Relaxed structures: Ca

Shear strain was applied to pure Ca between [001] and [110]. The strain is the decrease of the right angle between them, in hundredths of a radian. Only the atoms relaxed in the strained cells.

Ca (Fm-3m), relaxed in vdW-DF (SIESTA):
{"group": "Fm-3m", "cell": {"a": 5.494}, "sites": [["Ca", "4a", 0, 0, 0]]}

Ca (Fm-3m), +1.5% shear strain between [001] and [110], relaxed in PBEsol (our DFT code):
{"group": "C2/m", "cell": {"a": 6.633, "b": 3.857, "c": 3.857, "beta": 124.69}, "sites": [["Ca", "2a", 0, 0, 0]]}

Ca (Fm-3m), +1.5% shear strain between [001] and [110], relaxed in PW91 (VASP):
{"group": "C2/m", "cell": {"a": 6.698, "b": 3.895, "c": 3.895, "beta": 124.69}, "sites": [["Ca", "2a", 0, 0, 0]]}

Ca (Fm-3m), +1.5% shear strain between [001] and [110], relaxed in r2SCAN (our DFT code):
{"group": "C2/m", "cell": {"a": 6.77, "b": 3.937, "c": 3.937, "beta": 124.69}, "sites": [["Ca", "2a", 0, 0, 0]]}

Ca (Fm-3m), +1.5% shear strain between [001] and [110], relaxed in vdW-DF (SIESTA):
{"group": "C2/m", "cell": {"a": 6.681, "b": 3.885, "c": 3.885, "beta": 124.69}, "sites": [["Ca", "2a", 0, 0, 0]]}

Ca (Fm-3m), +3% shear strain between [001] and [110], relaxed in PBEsol (our DFT code):
{"group": "C2/m", "cell": {"a": 6.586, "b": 3.857, "c": 3.857, "beta": 124.11}, "sites": [["Ca", "2a", 0, 0, 0]]}

Ca (Fm-3m), +3% shear strain between [001] and [110], relaxed in PW91 (VASP):
{"group": "C2/m", "cell": {"a": 6.65, "b": 3.895, "c": 3.895, "beta": 124.11}, "sites": [["Ca", "2a", 0, 0, 0]]}

Ca (Fm-3m), +3% shear strain between [001] and [110], relaxed in r2SCAN (our DFT code):
{"group": "C2/m", "cell": {"a": 6.722, "b": 3.937, "c": 3.937, "beta": 124.11}, "sites": [["Ca", "2a", 0, 0, 0]]}

Ca (Fm-3m), +3% shear strain between [001] and [110], relaxed in vdW-DF (SIESTA):
{"group": "C2/m", "cell": {"a": 6.634, "b": 3.885, "c": 3.885, "beta": 124.11}, "sites": [["Ca", "2a", 0, 0, 0]]}

Ca (Fm-3m), +4.5% shear strain between [001] and [110], relaxed in PBEsol (our DFT code):
{"group": "C2/m", "cell": {"a": 6.538, "b": 3.857, "c": 3.858, "beta": 123.54}, "sites": [["Ca", "2a", 0, 0, 0]]}

Ca (Fm-3m), +4.5% shear strain between [001] and [110], relaxed in PW91 (VASP):
{"group": "C2/m", "cell": {"a": 6.603, "b": 3.895, "c": 3.896, "beta": 123.54}, "sites": [["Ca", "2a", 0, 0, 0]]}

Ca (Fm-3m), +4.5% shear strain between [001] and [110], relaxed in r2SCAN (our DFT code):
{"group": "C2/m", "cell": {"a": 6.674, "b": 3.937, "c": 3.938, "beta": 123.54}, "sites": [["Ca", "2a", 0, 0, 0]]}

Ca (Fm-3m), +4.5% shear strain between [001] and [110], relaxed in vdW-DF (SIESTA):
{"group": "C2/m", "cell": {"a": 6.586, "b": 3.885, "c": 3.886, "beta": 123.54}, "sites": [["Ca", "2a", 0, 0, 0]]}
